Relaxed structures: SrTiO3

The amount of Au in SrTiO3 was varied, by putting it in place of one Ti atom in cells of 40 and 20 atoms. In each cell the atoms and the lattice relaxed.

SrTiO3 (Pm-3m), relaxed in PBEsol+U (ABINIT):
{"group": "Pm-3m", "cell": {"a": 3.912}, "sites": [["O", "3c", 0, 0.5, 0.5], ["Sr", "1a", 0, 0, 0], ["Ti", "1b", 0.5, 0.5, 0.5]]}

Au substituting for Ti in SrTiO3 (Pm-3m), 12.5% Au, spin-polarized, relaxed in r2SCAN (VASP) (doubtful: the cell's symmetry or starting geometry may have kept it from a lower structure):
{"group": "Pm-3m", "cell": {"a": 7.864}, "sites": [["Au", "1a", 0, 0, 0], ["O", "6e", 0, 0, 0.2581], ["O", "6f", 0.2505, 0.5, 0.5], ["O", "12h", 0, 0.2509, 0.5], ["Sr", "8g", 0.2517, 0.2517, 0.2517], ["Ti", "1b", 0.5, 0.5, 0.5], ["Ti", "3c", 0, 0.5, 0.5], ["Ti", "3d", 0, 0, 0.5]]}

Au substituting for Ti in SrTiO3 (Pm-3m), 12.5% Au, spin-polarized, relaxed in PBEsol (VASP) (doubtful: the cell's symmetry or starting geometry may have kept it from a lower structure):
{"group": "Pm-3m", "cell": {"a": 7.827}, "sites": [["Au", "1a", 0, 0, 0], ["O", "6e", 0, 0, 0.258], ["O", "6f", 0.2506, 0.5, 0.5], ["O", "12h", 0, 0.2509, 0.5], ["Sr", "8g", 0.252, 0.252, 0.252], ["Ti", "1b", 0.5, 0.5, 0.5], ["Ti", "3c", 0, 0.5, 0.5], ["Ti", "3d", 0, 0, 0.5]]}

Au substituting for Ti in SrTiO3 (Pm-3m), 25% Au, relaxed in r2SCAN (VASP) (doubtful):
{"group": "Im-3m", "cell": {"a": 7.901}, "sites": [["Au", "2a", 0, 0, 0], ["O", "12d", 0, 0.25, 0.5], ["O", "12e", 0, 0, 0.2578], ["Sr", "8c", 0.25, 0.25, 0.25], ["Ti", "6b", 0, 0, 0.5]]}

Au substituting for Ti in SrTiO3 (Pm-3m), 25% Au, relaxed in PBEsol (VASP) (doubtful: the cell's symmetry or starting geometry may have kept it from a lower structure):
{"group": "Im-3m", "cell": {"a": 7.864}, "sites": [["Au", "2a", 0, 0, 0], ["O", "12d", 0, 0.25, 0.5], ["O", "12e", 0, 0, 0.2577], ["Sr", "8c", 0.25, 0.25, 0.25], ["Ti", "6b", 0, 0, 0.5]]}

Au substituting for Ti in SrTiO3 (Pm-3m), 25% Au, relaxed in PBEsol+U (ABINIT) (doubtful: the cell's symmetry or starting geometry may have kept it from a lower structure):
{"group": "Im-3m", "cell": {"a": 7.894}, "sites": [["Au", "2a", 0, 0, 0], ["O", "12d", 0, 0.25, 0.5], ["O", "12e", 0, 0, 0.2575], ["Sr", "8c", 0.25, 0.25, 0.25], ["Ti", "6b", 0, 0, 0.5]]}

Au substituting for Ti in SrTiO3 (Pm-3m), 25% Au, relaxed in LDA (SIESTA) (doubtful: the cell's symmetry or starting geometry may have kept it from a lower structure):
{"group": "Im-3m", "cell": {"a": 7.803}, "sites": [["Au", "2a", 0, 0, 0], ["O", "12d", 0, 0.25, 0.5], ["O", "12e", 0, 0, 0.2584], ["Sr", "8c", 0.25, 0.25, 0.25], ["Ti", "6b", 0, 0, 0.5]]}
